Relaxed structures: Ba2Pt6AlP

One point defect at a time was put into Ba2Pt6AlP: Al-on-Pt antisite; Ba interstitial. The perfect cell has 30 atoms. Its lattice was held, and the atoms relaxed.

A neutral Al-on-Pt antisite in Ba2Pt6AlP (R-3m), 30-atom cell, relaxed in r2SCAN:
30
Lattice="-3.2727 5.6684 0 6.5453 0 0 0 0 -17.0464" pbc="T T T"
Ba 3.269 1.892 -16.318
Pt -0.012 1.57 -15.077
Pt -1.922 4.889 -15.069
Pt 1.907 4.894 -15.077
P -0.013 3.786 -14.23
Pt 1.907 2.678 -13.401
Pt 3.28 0.315 -13.336
Pt 4.64 2.67 -13.336
Ba -3.232 5.645 -12.174
Al 3.179 1.943 -11.41
Ba 0.029 3.762 -10.733
Pt 2.066 1.051 -9.356
Pt 3.396 3.354 -9.356
Al 4.536 1.16 -9
P -3.136 5.59 -8.545
Pt -0.021 2.142 -7.772
Pt 1.407 4.615 -7.772
Pt -1.264 4.508 -7.708
Ba 3.163 1.953 -6.161
Al -0.02 3.79 -5.698
Ba 6.502 0.025 -4.95
Pt -1.38 3.013 -3.702
Pt 1.333 3.01 -3.722
Pt -0.026 5.358 -3.702
P 3.248 1.904 -2.791
Pt 1.327 0.798 -2.008
Pt 5.17 0.794 -2.008
Pt 3.245 4.12 -2.008
Ba -0.017 3.789 -0.734
Al 6.53 0.009 -0.016

A neutral Al-on-Pt antisite in Ba2Pt6AlP (R-3m), 30-atom cell, relaxed in PBEsol:
30
Lattice="-3.2586 5.644 0 6.5172 0 0 0 0 -16.8453" pbc="T T T"
Ba 3.256 1.883 -16.138
Pt -0.017 1.56 -14.882
Pt -1.924 4.874 -14.869
Pt 1.899 4.879 -14.882
P -0.016 3.772 -14.063
Pt 1.901 2.665 -13.267
Pt 3.259 0.323 -13.198
Pt 4.608 2.66 -13.198
Ba -3.226 5.625 -12.01
Al 3.159 1.939 -11.274
Ba 0.02 3.751 -10.615
Pt 2.043 1.056 -9.234
Pt 3.365 3.347 -9.234
Al 4.515 1.156 -8.902
P -3.133 5.571 -8.443
Pt -0.006 2.141 -7.682
Pt 1.402 4.579 -7.682
Pt -1.257 4.489 -7.634
Ba 3.157 1.94 -6.081
Al -0.007 3.767 -5.632
Ba 6.482 0.021 -4.906
Pt 1.33 2.995 -3.655
Pt -1.362 2.998 -3.639
Pt -0.019 5.324 -3.639
P 3.241 1.891 -2.757
Pt 1.322 0.787 -2.003
Pt 5.159 0.784 -2.004
Pt 3.238 4.106 -2.003
Ba -0.013 3.77 -0.712
Al 6.504 0.007 -0.015

A neutral Ba interstitial in Ba2Pt6AlP (R-3m), 30-atom cell, relaxed in r2SCAN:
{"group": "C2", "cell": {"a": 11.337, "b": 6.545, "c": 17.046, "beta": 90.0}, "sites": [["Al", "2a", 0, 0.9952, 0], ["Al", "4c", 0.1832, 0.495, 0.3392], ["Ba", "2a", 0, 0.4953, 0], ["Ba", "4c", 0.0258, 0.995, 0.2996], ["Ba", "4c", 0.1535, 0.495, 0.6203], ["Ba", "4c", 0.2424, 0.4947, 0.0752], ["P", "2b", 0, 0.995, 0.5], ["P", "4c", 0.1359, 0.495, 0.8253], ["Pt", "4c", 0.0246, 0.7927, 0.8726], ["Pt", "4c", 0.0246, 0.1974, 0.8726], ["Pt", "4c", 0.0634, 0.495, 0.2197], ["Pt", "4c", 0.0987, 0.7008, 0.4505], ["Pt", "4c", 0.0987, 0.2892, 0.4505], ["Pt", "4c", 0.1824, 0.9949, 0.1073], ["Pt", "4c", 0.1944, 0.995, 0.5441], ["Pt", "4c", 0.2298, 0.2098, 0.7708], ["Pt", "4c", 0.2298, 0.7801, 0.7707]]}

A neutral Ba interstitial in Ba2Pt6AlP (R-3m), 30-atom cell, relaxed in PBEsol:
{"group": "C2", "cell": {"a": 11.288, "b": 6.517, "c": 16.845, "beta": 90.0}, "sites": [["Al", "2a", 0, 0.0048, 0], ["Al", "4c", 0.1842, 0.505, 0.6612], ["Ba", "2a", 0, 0.5048, 0], ["Ba", "4c", 0.0273, 0.005, 0.7], ["Ba", "4c", 0.1529, 0.505, 0.3786], ["Ba", "4c", 0.2425, 0.5052, 0.9269], ["P", "2b", 0, 0.005, 0.5], ["P", "4c", 0.1352, 0.505, 0.1744], ["Pt", "4c", 0.0251, 0.2067, 0.1284], ["Pt", "4c", 0.0251, 0.8032, 0.1283], ["Pt", "4c", 0.0648, 0.505, 0.7816], ["Pt", "4c", 0.0985, 0.3001, 0.5487], ["Pt", "4c", 0.0985, 0.7098, 0.5487], ["Pt", "4c", 0.1817, 0.0051, 0.8914], ["Pt", "4c", 0.1953, 0.005, 0.4574], ["Pt", "4c", 0.229, 0.2185, 0.2278], ["Pt", "4c", 0.229, 0.7915, 0.2278]]}
